Computed properties of Ta5TiC6 (Cmmm)

This crystal was derived from Ta5WC6 (Cmmm; itself made from TaC by substitution) by replacing W by Ti.

Method
Quantum ESPRESSO relaxed the cell in PBE, with SPMS 1.0 norm-conserving PBE pseudopotentials, cutoffs of 80 Ry for the orbitals and 320 Ry for the density, and Gaussian smearing of 0.1 eV. A copy was also relaxed with the machine-learned potential MACE-MPA-0.

Computing times, on virtual CPUs of a shared server
Method | k-points | One run
PBE (Quantum ESPRESSO) | 7×7×7 | 5.4 min on 8 CPUs
MACE-MPA-0 | n/a | under 1 s on 1 CPU
One run is the wall time to compute the 12-atom cell from scratch, at fixed geometry with those k-points, plus any analysis of its bands, orbitals and charges, which differs between methods.

The density of states is a broadened average over interpolated bands, and can be 20% or more from the value at the Fermi level itself. The orbitals' densities at the program's own Fermi level add up to more than the PBE density of states. Two such values in three are over 10% too low, and some by half. The formation energy's elemental references include diamond-cubic C.

Properties
Property | Method and value
Formation energy (eV/atom) | PBE gives −0.730, MACE-MPA-0 gives −0.716
Volume per atom (Å³) | PBE gives 11.05, MACE-MPA-0 gives 11.00
Bulk modulus (GPa) | MACE-MPA-0 gives 359
Density of states within 0.4 eV of E_F (states/eV per atom) | PBE gives 0.31

It has no band gap in PBE.

Stability
At 0 K, MACE-MPA-0 finds no imaginary vibration in a supercell of 24 atoms.

Structure
Orthorhombic, Cmmm (No. 65), with a = 4.458 Å, b = 13.343 Å, c = 4.459 Å
C 2d (0, 0, 1/2), 4j (0, 0.3345, 1/2), 2b (0, 1/2, 0), 4i (0, 0.1672, 0)
Ta 4i (0, 0.3354, 0), 2a (0, 0, 0), 4j (0, 0.1647, 1/2)
Ti 2c (0, 1/2, 1/2)